Cs3Au2I (P4/mmm)

The starting structure is a calculated one from the Alexandria database (agm003438450).

How was it computed?
We optimised the atoms and lattice with plane-wave r2SCAN in VASP, keeping the symmetry. For comparison we relaxed it with PBEsol (VASP) and the machine-learned potential PET-OMat-S.

Computing times, on virtual CPUs of a shared Intel Xeon server
Method | k-points | One run
r2SCAN (VASP) | 6×6×2 | 3 min on 2 CPUs
PBEsol (VASP) | 6×6×2 | 69 s on 1 CPU
TASK (VASP) | 6×6×2 | 4.3 min on 1 CPU
HSE06 (VASP) | 3×3×1 | 45 s on 2 CPUs
DD-RSH-CAM (VASP) | 3×3×1 | 61 s on 2 CPUs
PET-OMat-S | n/a | under 1 s on 1 CPU
One run is the wall time to compute the 6-atom cell from scratch, at fixed geometry with those k-points, plus any analysis of its bands, orbitals and charges, which differs between methods. One run of DD-RSH-CAM (VASP) leaves out the run for its permittivity.

The formation energy's elemental references include the I2 molecule.

What does the calculation predict?
Formation energy (eV/atom): r2SCAN gives −0.868, PBEsol gives −0.674, PET-OMat-S gives −0.768
Mean static permittivity: PBEsol gives 8.7
Bulk modulus (GPa): PBEsol gives 14, PET-OMat-S gives 9
Long-wavelength refractive index: PBEsol gives 2.19
Shear modulus (GPa): PBEsol gives 8, PET-OMat-S gives 6

mBJ in the program VASP has no result, as it failed a test of convergence.

What is known of its stability?
At 0 K, PBEsol finds no imaginary vibration at the zone centre.

Where are the atoms?
The crystal is tetragonal (P4/mmm). Its primitive cell in extended XYZ format, in Å:
6
Lattice="4.4124 0 0 0 4.4124 0 0 0 13.139" pbc="T T T"
I 2.206 2.206 6.57
Cs 0 0 0
Cs 0 0 4.211
Cs 0 0 8.928
Au 2.206 2.206 2.056
Au 2.206 2.206 11.083